Relaxed structures: SiO2

The crystal structure of SiO2 was changed from C2/m to fluorite, anatase or rutile. The composition was held, and the atoms and the lattice relaxed within each structure's symmetry.

SiO2 (C2/m), relaxed in HSE06 (VASP):
{"group": "C2/m", "cell": {"a": 12.858, "b": 2.665, "c": 4.271, "beta": 92.3}, "sites": [["O", "4i", 0.0635, 0.5, 0.817], ["O", "4i", 0.0977, 0, 0.3152], ["O", "4i", 0.2264, 0, 0.7101], ["Si", "2a", 0, 0, 0], ["Si", "4i", 0.1587, 0.5, 0.5256]]}

SiO2 (C2/m), relaxed in vdW-DF2 (VASP):
{"group": "C2/m", "cell": {"a": 13.2, "b": 2.733, "c": 4.359, "beta": 92.44}, "sites": [["O", "4i", 0.0631, 0.5, 0.8184], ["O", "4i", 0.0977, 0, 0.3166], ["O", "4i", 0.2257, 0, 0.7094], ["Si", "2a", 0, 0, 0], ["Si", "4i", 0.1583, 0.5, 0.5279]]}

SiO2 (C2/m), relaxed in LDA (Quantum ESPRESSO):
{"group": "C2/m", "cell": {"a": 12.815, "b": 2.662, "c": 4.236, "beta": 92.42}, "sites": [["O", "4i", 0.0636, 0.5, 0.8165], ["O", "4i", 0.0977, 0, 0.3149], ["O", "4i", 0.2269, 0, 0.7134], ["Si", "2a", 0, 0, 0], ["Si", "4i", 0.1589, 0.5, 0.5263]]}

SiO2 (Fm-3m), unstable to distortion according to a learned potential, relaxed in vdW-DF2 (VASP):
{"group": "Fm-3m", "cell": {"a": 4.656}, "sites": [["O", "8c", 0.25, 0.25, 0.25], ["Si", "4a", 0, 0, 0]]}

SiO2 (I41/amd), relaxed in vdW-DF2 (VASP):
{"group": "I4_1/amd", "origin": 2, "cell": {"a": 3.558, "c": 8.651}, "sites": [["O", "8e", 0, 0.25, 0.0819], ["Si", "4a", 0, 0.25, 0.875]]}

SiO2 (I41/amd), relaxed in LDA (Quantum ESPRESSO):
{"group": "I4_1/amd", "origin": 2, "cell": {"a": 3.473, "c": 8.382}, "sites": [["O", "8e", 0, 0.25, 0.0841], ["Si", "4a", 0, 0.25, 0.875]]}

SiO2 (P42/mnm), relaxed in vdW-DF2 (VASP):
{"group": "P4_2/mnm", "cell": {"a": 4.284, "c": 2.725}, "sites": [["O", "4f", 0.1921, 0.8079, 0.5], ["Si", "2a", 0, 0, 0]]}
